Crystal record: InAu5Sb2 (P21/m)

The starting structure is a calculated one from the Alexandria database (agm005906153).

Structure relaxed by r2SCAN in our DFT code. Also run on that structure: the hybrid HSE06 (our DFT code). Relaxed separately: PBEsol (our DFT code) and the machine-learned potential PET-OMAD-S.

Computing times, on virtual CPUs of a shared Intel Xeon server
Method | k-points | One run
r2SCAN (our DFT code) | 7×3×6 | 2.5 min on 8 CPUs
r2SCAN (VASP) | 7×3×6 | not given
PBEsol (our DFT code) | 7×3×6 | 2 min on 6 CPUs
HSE06 (our DFT code) | 7×3×6 | 5 min on 16 CPUs
HSE12s (our DFT code) | 7×3×6 | 3.9 min on 16 CPUs
PET-OMAD-S | n/a | under 1 s on 1 CPU
One run is the wall time to compute the 16-atom cell from scratch, at fixed geometry with those k-points, plus any analysis of its bands, orbitals and charges, which differs between methods.

HSE06 tends to make a metal's bands too wide and its moments too large, so a GGA is often nearer to measurement. The density of states is a broadened average over interpolated bands, and can be 20% or more from the value at the Fermi level itself.

The crystal is monoclinic (P21/m). Its primitive cell in fractional coordinates:
a, b, c = 4.909, 12.273, 5.936 Å; α, β, γ = 90°, 98.74°, 90°
In 0.738 0.75 0.06
In 0.262 0.25 0.94
Sb 0.3028 0.5744 0.1905
Sb 0.6972 0.4256 0.8095
Sb 0.6972 0.0744 0.8095
Sb 0.3028 0.9256 0.1905
Au 0.1415 0.75 0.4643
Au 0.8585 0.25 0.5357
Au 0.1882 0.5336 0.7179
Au 0.8118 0.4664 0.2821
Au 0.8118 0.0336 0.2821
Au 0.1882 0.9664 0.7179
Au 0.3157 0.1395 0.3716
Au 0.6843 0.8605 0.6284
Au 0.6843 0.6395 0.6284
Au 0.3157 0.3605 0.3716

Property | Method and value
Formation energy (eV/atom) | r2SCAN gives 0.006, PBEsol gives −0.005, PET-OMAD-S gives 0.008
Volume per atom (Å³) | r2SCAN gives 22.09, PBEsol gives 21.38, PET-OMAD-S gives 21.32
Bulk modulus (GPa) | PET-OMAD-S gives 75
Density of states within 0.4 eV of E_F (states/eV per atom) | r2SCAN gives 0.34, HSE06 gives 0.29, PBEsol gives 0.35

It has no band gap in r2SCAN. It has none in HSE06 or HSE12s either.

At 0 K, PET-OMAD-S finds no imaginary vibration in a supercell of 64 atoms.